Relaxed structures: MoN

Films of MoN with (101) faces were cut to different thicknesses. Each has the bulk's composition, and bare surfaces. The in-plane lattice was held at the bulk's, and all atoms relaxed.

The (101) surface of MoN (I4/mmm), 5.5 Å film, relaxed in PBE (VASP):
8
Lattice="6.2785 0.0629 0 -0.6761 2.772 0 0 0 17.9368" pbc="T T F"
Mo 4.779 1.9 6.772
N 0.145 2.238 7.45
N 4.115 0.269 7.612
Mo 0.981 0.973 8.879
Mo 3.208 1.517 9.058
N 0.074 2.221 10.324
N 4.044 0.252 10.487
Mo 5.689 0.653 11.165

The (101) surface of MoN (I4/mmm), 8.3 Å film, relaxed in PBE (VASP):
12
Lattice="6.2785 0.0629 0 -0.6761 2.772 0 0 0 20.696" pbc="T T F"
Mo 4.542 1.842 6.705
N -0.105 2.177 7.394
N 3.867 0.209 7.522
Mo 0.744 0.916 8.808
Mo 2.991 1.464 9.016
N -0.086 2.182 10.216
N 3.568 0.136 10.48
Mo 0.491 0.854 11.68
Mo 2.738 1.402 11.888
N -0.385 2.109 13.174
N 3.587 0.141 13.302
Mo 5.219 0.539 13.991

The (101) surface of MoN (I4/mmm), 11.0 Å film, relaxed in PBE (VASP):
16
Lattice="6.2785 0.0629 0 -0.6761 2.772 0 0 0 23.4552" pbc="T T F"
Mo 4.559 1.846 6.742
N -0.031 2.195 7.282
N 3.946 0.228 7.631
Mo 0.759 0.919 8.726
Mo 2.999 1.466 9.078
N -0.256 2.14 10.038
N 3.548 0.131 10.586
Mo 0.252 0.796 11.523
Mo 2.524 1.35 11.932
N 5.506 2.077 12.869
N 2.355 2.777 13.418
Mo 6.055 0.742 14.377
Mo 2.016 1.226 14.729
N 5.108 1.98 15.824
N 2.131 2.722 16.173
Mo 4.495 0.362 16.714
